Crystal record: Pb2Cu2ZnO2S2 (I4/mmm)

Pb2Cu2ZnO2S2 was modelled from Sr2Cu2ZnO2S2 (I4/mmm) by replacing Sr by Pb.

How was it computed?
VASP relaxed the cell in HSE06, with PBE PAW potentials (O, S, Cu, Zn, Pb_d), a 520 eV cutoff, Gaussian smearing of 0.02 eV, 25% exact exchange screened at 0.2 1/Å, and energies, forces and stresses corrected to twice the k-points along each axis by r2SCAN's change. A copy was also relaxed with r2SCAN (VASP).

Computing times, on virtual CPUs of a shared AMD EPYC server
Method | k-points | One run
HSE06 (VASP) | 4×4×4 | 16 min on 16 CPUs
r2SCAN (VASP) | 7×7×7 | 4.3 min on 4 CPUs
HLE17 (VASP) | 7×7×7 | 8 min on 2 CPUs
mBJ (VASP) | 7×7×7 | 43 min on 1 CPU
r2SCAN0 (VASP) | 4×4×4 | 8.7 min on 16 CPUs
One run is the wall time to compute the 9-atom cell from scratch, at fixed geometry with those k-points, plus any analysis of its bands, orbitals and charges, which differs between methods. Semilocal runs correct the energies, forces and stresses of HSE06 (VASP) for a coarse k-mesh, and a single run's time leaves them out.

A machine-learned potential finds that this structure, once disturbed, distorts and gains at least 27 meV per atom. Spin-orbit coupling is left out of the properties listed below, though the crystal holds Pb. The formation energy's elemental references include the S8 molecule. The HSE06 k-mesh is coarse, which can put its gap about 0.05 eV off.

Where are the atoms?
data_Pb2Cu2ZnO2S2
_symmetry_space_group_name_H-M 'I4/mmm'
_symmetry_Int_Tables_number 139
_cell_length_a 4.034
_cell_length_b 4.034
_cell_length_c 17.577
_cell_angle_alpha 90
_cell_angle_beta 90
_cell_angle_gamma 90
loop_
_atom_site_label
_atom_site_fract_x
_atom_site_fract_y
_atom_site_fract_z
O1 0 0.5 0
S1 0 0 0.173
Cu1 0 0.5 0.25
Zn1 0 0 0
Pb1 0 0 0.4057

What is known of its stability?
At 0 K, PBEsol in the program VASP finds it unstable, with imaginary vibration at the zone centre (down to 35i cm⁻¹).

What does the calculation predict?
Band gap (eV): HSE06 gives 1.42, r2SCAN gives 0.88
Formation energy (eV/atom): HSE06 gives −0.717, r2SCAN gives −0.795
Volume per atom (Å³): HSE06 gives 15.89, r2SCAN gives 15.90
Harmonic-mean electron mass (m_e): r2SCAN gives 0.455

In HSE06 the gap is indirect; the conduction edge is mainly Pb p and Cu d. r2SCAN0 typically makes a semiconductor's gap 0.7 eV too wide. The hybrid r2SCAN0 in the program VASP disagrees on the band gap, giving 2.40 eV. LDA+U in the program VASP disagrees on the volume per atom, giving 14.59 Å³.